Tetragonal DyNiAs2 from first principles

The starting structure is that of SmAuAs2 (Cmce), with Sm replaced by Dy, and Au replaced by Ni.

Method
VASP relaxed the atoms and the lattice in PBE, with PBE PAW potentials (Ni_pv, As, Dy_3), a 520 eV cutoff, Gaussian smearing of 0.1 eV and 7×7×2 k-points along the computed cell's own vectors. The spins are collinear and spin–orbit coupling is left out, so no moment has an orbital part. An atom's moment is the part within a sphere round it, so the atoms' moments needn't add up to the cell's.

Computing times, on virtual CPUs of a shared server
Method | k-points | Work | Runs | Total CPU time
PBE (VASP) | 7×7×2 | 1 cell of 16 atoms, relaxed | 5 | 96 min
A total includes any relaxation, mostly from another method's geometry, and further runs for band edges, spin states, other properties or references, whose cells and meshes can differ.

The 4f electrons of Dy are frozen in the core, as in Dy³⁺, so no computed moment includes theirs. By Hund's rules the free ion has 10 μB, from spin and orbit together, and a crystal's field can lower that. The PBE formation energy is against the pure elements, each relaxed by the same method, and has no fitted corrections. In a test on known compounds, such values lay typically 0.05 eV per atom from measured enthalpies, and over 0.18 in one case of ten. It doesn't show whether the crystal is stable against other compounds.

Structure
The crystal is tetragonal, P4/nmm (No. 129, origin choice 1), with a = 3.960 Å, c = 9.370 Å. These and the sites are of the conventional cell, and the computed one has 16 atoms.

Element | Site | Position | Spin moment in PBE, without the 4f electrons of Dy (μB)
Ni | 2b | 0, 0, 1/2 | 0.00
As | 2c | 1/2, 0, 0.3578 | 0.00
As | 2a | 0, 0, 0 | 0.00
Dy | 2c | 0, 1/2, 0.2418 | 0.00

Results
Net spin moment of the 16-atom cell, without the 4f electrons of Dy: PBE gives 0.01 μB
Formation energy: PBE gives −0.875 eV/atom
Volume: PBE gives 18.37 Å³ per atom

In PBE the state given has no atom with a moment of 0.1 μB or more, and no gap or one of under 0.1 eV. Its spins started with sizes of 1.5 μB on Ni. The crystal was first relaxed from a start with parallel spins, and two other patterns of signs were then tried at that geometry. Both ended with much the same moments as the first. An order that wasn't tried may lie lower. The relaxation kept the symmetry of the atoms and their starting spins. Any distortions of under 0.02 Å were then averaged out. The crystal started in the space group Cmce and ended in P4/nmm.